Relaxed structures: ScInN2

In ScInN2, one Sc atom in 7 was replaced by Hf or Pb. All runs used one cell of 28 atoms, in which the atoms and the lattice relaxed.

Hf substituting for Sc in ScInN2 (R-3m), 1 in 7, relaxed in PBEsol (VASP):
{"group": "R-3", "cell": {"a": 8.589, "c": 15.702}, "sites": [["Hf", "3a", 0, 0, 0], ["In", "3b", 0, 0, 0.5], ["In", "18f", 0.0475, 0.8078, 0.1679], ["N", "6c", 0, 0, 0.2534], ["N", "18f", 0.047, 0.8132, 0.9218], ["N", "18f", 0.0481, 0.8093, 0.413], ["Sc", "18f", 0.0463, 0.81, 0.6665]]}

Pb substituting for Sc in ScInN2 (R-3m), 1 in 7, spin-polarized, relaxed in PBEsol (VASP):
{"group": "R-3", "cell": {"a": 8.678, "c": 15.765}, "sites": [["In", "3b", 0, 0, 0.5], ["In", "18f", 0.0531, 0.8133, 0.1667], ["N", "6c", 0, 0, 0.2551], ["N", "18f", 0.0443, 0.8087, 0.411], ["N", "18f", 0.0493, 0.7994, 0.9156], ["Pb", "3a", 0, 0, 0], ["Sc", "18f", 0.0453, 0.8111, 0.6671]]}
